Relaxed structures: Mg2Zn3S4Te

In Mg2Zn3S4Te, every Mg atom was replaced by Be, Ca or Cd. Each began in the structure of Mg2Zn3S4Te, and the atoms and the lattice relaxed within its symmetry.

Mg2Zn3S4Te (R3m), relaxed in r2SCAN+D4 (our DFT code):
{"group": "R3m", "cell": {"a": 3.959, "c": 49.367}, "sites": [["Mg", "3a", 0, 0, 0.0085], ["Mg", "3a", 0, 0, 0.2588], ["S", "3a", 0, 0, 0.0579], ["S", "3a", 0, 0, 0.5142], ["S", "3a", 0, 0, 0.786], ["S", "3a", 0, 0, 0.9089], ["Te", "3a", 0, 0, 0.3146], ["Zn", "3a", 0, 0, 0.467], ["Zn", "3a", 0, 0, 0.739], ["Zn", "3a", 0, 0, 0.8617]]}

Mg2Zn3S4Te (R3m), relaxed in LDA (CP2K):
{"group": "R3m", "cell": {"a": 3.923, "c": 49.046}, "sites": [["Mg", "3a", 0, 0, 0.0092], ["Mg", "3a", 0, 0, 0.2585], ["S", "3a", 0, 0, 0.0589], ["S", "3a", 0, 0, 0.5139], ["S", "3a", 0, 0, 0.7862], ["S", "3a", 0, 0, 0.9079], ["Te", "3a", 0, 0, 0.3149], ["Zn", "3a", 0, 0, 0.4668], ["Zn", "3a", 0, 0, 0.7394], ["Zn", "3a", 0, 0, 0.861]]}

Ca2Zn3S4Te (R3m), unstable to distortion according to a learned potential, relaxed in PBEsol (our DFT code):
{"group": "R3m", "cell": {"a": 4.012, "c": 52.904}, "sites": [["Ca", "3a", 0, 0, 0.0127], ["Ca", "3a", 0, 0, 0.2569], ["S", "3a", 0, 0, 0.0643], ["S", "3a", 0, 0, 0.5113], ["S", "3a", 0, 0, 0.788], ["S", "3a", 0, 0, 0.901], ["Te", "3a", 0, 0, 0.3134], ["Zn", "3a", 0, 0, 0.4675], ["Zn", "3a", 0, 0, 0.7443], ["Zn", "3a", 0, 0, 0.8573]]}

Cd2Zn3S4Te (R3m), relaxed in r2SCAN+D4 (our DFT code):
{"group": "R3m", "cell": {"a": 3.997, "c": 50.18}, "sites": [["Cd", "3a", 0, 0, 0.7409], ["Cd", "3a", 0, 0, 0.99], ["S", "3a", 0, 0, 0.0937], ["S", "3a", 0, 0, 0.2136], ["S", "3a", 0, 0, 0.4867], ["S", "3a", 0, 0, 0.9402], ["Te", "3a", 0, 0, 0.6855], ["Zn", "3a", 0, 0, 0.1398], ["Zn", "3a", 0, 0, 0.2599], ["Zn", "3a", 0, 0, 0.5331]]}

Cd2Zn3S4Te (R3m), relaxed in LDA (CP2K):
{"group": "R3m", "cell": {"a": 3.95, "c": 49.694}, "sites": [["Cd", "3a", 0, 0, 0.741], ["Cd", "3a", 0, 0, 0.9897], ["S", "3a", 0, 0, 0.0939], ["S", "3a", 0, 0, 0.2135], ["S", "3a", 0, 0, 0.4867], ["S", "3a", 0, 0, 0.9399], ["Te", "3a", 0, 0, 0.6855], ["Zn", "3a", 0, 0, 0.1401], ["Zn", "3a", 0, 0, 0.2598], ["Zn", "3a", 0, 0, 0.5332]]}
